Computed properties of Tl6Al4Ga2S3Se9 (Cm)

This crystal was derived from In2Ga2SSe3 (P3m1; itself made from GaSe by substitution) by replacing In by Tl, then replacing 66.7% of the Ga by Al in an ordered pattern.

The geometry is from PBE+D3(BJ) (our DFT code, 420 eV cutoff) under symmetry constraints. Single-point runs followed with the hybrid HSE06@PBE (GPAW).

Computing times, on virtual CPUs of a shared Intel Xeon (Granite Rapids) server
Method | k-points | One run
PBE+D3(BJ) (our DFT code) | 4×4×1 | 2.1 min on 2 CPUs
r2SCAN+D3(BJ) (our DFT code) | 4×4×1 | 98 s on 2 CPUs
HSE06@PBE (GPAW) | 2×2×1 | not given
One run is the wall time to compute the 24-atom cell from scratch, at fixed geometry with those k-points, plus any analysis of its bands, orbitals and charges, which differs between methods.

Spin-orbit coupling is left out of the properties listed below, though the crystal holds Tl. The formation energy's elemental references include the S8 molecule.

Monoclinic, Cm (No. 8), with a = 6.727 Å, b = 11.653 Å, c = 16.462 Å, β = 90.0°
S 4b (0.172, 0.1721, 0.5940), 2a (0.656, 0, 0.5932)
Ga 2a (0.999, 0, 0.8229), 2a (0.667, 0, 0.1757)
Al 4b (0.000, 0.3336, 0.8388), 4b (0.167, 0.1666, 0.1586)
Se 2a (0.015, 0, 0.4136), 4b (0.493, 0.1741, 0.4138), 4b (0.166, 0.1659, 0.9002), 2a (0.668, 0, 0.9008), 2a (0.998, 0, 0.0969), 4b (0.001, 0.3343, 0.0970)
Tl 4b (0.167, 0.1669, 0.3182), 2a (0.666, 0, 0.3382), 2a (0.999, 0, 0.6603), 4b (0.000, 0.3337, 0.6785)

Property | PBE+D3(BJ) | HSE06@PBE
Band gap (eV) | 0.39 | 1.08
Formation energy (eV/atom) | −0.365 | n/a
Volume per atom (Å³) | 26.89 | n/a
Harmonic-mean electron mass (m_e) | 0.086 | n/a

In PBE+D3(BJ) the gap is direct in this ordered cell; the valence edge is mainly Se p. r2SCAN+D3(BJ) in our DFT code disagrees on the formation energy, giving −0.494 eV/atom.

Its PBE+D3(BJ) energy of mixing from Tl2Ga2SSe3 and Tl2Al2SSe3 in the P3m1 structure is −6 meV/atom.